KBa6Sc (P-6m2)

KBa6Sc was derived from NaBa6Sc (P-6m2; itself made from Ba3Sr by substitution) by replacing Na by K.

The geometry is from PBE (VASP, 520 eV cutoff) under symmetry constraints. Values from the machine-learned potential PET-MAD-S 1.6 follow a separate relaxation.

Computing times, on virtual CPUs of a shared server
Method | k-points | One run
PBE (VASP) | 5×5×6 | not given
SCAN (GPAW) | 5×5×6 | 42 min on 8 CPUs
PET-MAD-S 1.6 | n/a | under 1 s on 1 CPU
One run is the wall time to compute the 8-atom cell from scratch, at fixed geometry with those k-points, plus any analysis of its bands, orbitals and charges, which differs between methods.

The density of states is a broadened average over interpolated bands, and can be 20% or more from the value at the Fermi level itself.

data_KBa6Sc
_symmetry_space_group_name_H-M 'P-6m2'
_symmetry_Int_Tables_number 187
_cell_length_a 8.606
_cell_length_b 8.606
_cell_length_c 7.03
_cell_angle_alpha 90
_cell_angle_beta 90
_cell_angle_gamma 120
loop_
_atom_site_label
_atom_site_fract_x
_atom_site_fract_y
_atom_site_fract_z
K1 0.3333 0.6667 0.5
Sc1 0.6667 0.3333 0
Ba1 0.3456 0.1728 0.5
Ba2 0.1655 0.3309 0

Property | Method and value
Formation energy (eV/atom) | PBE gives 0.229, PET-MAD-S 1.6 gives 0.265
Volume per atom (Å³) | PBE gives 56.36, PET-MAD-S 1.6 gives 55.58
Density of states at E_F (states/eV per atom) | PBE gives 2.00

It has no band gap in PBE, and the states at the Fermi level are mainly Ba d and Sc d.

At 0 K, PET-MAD-S 1.6 finds it unstable against strain. In PBE it is unstable against its elements.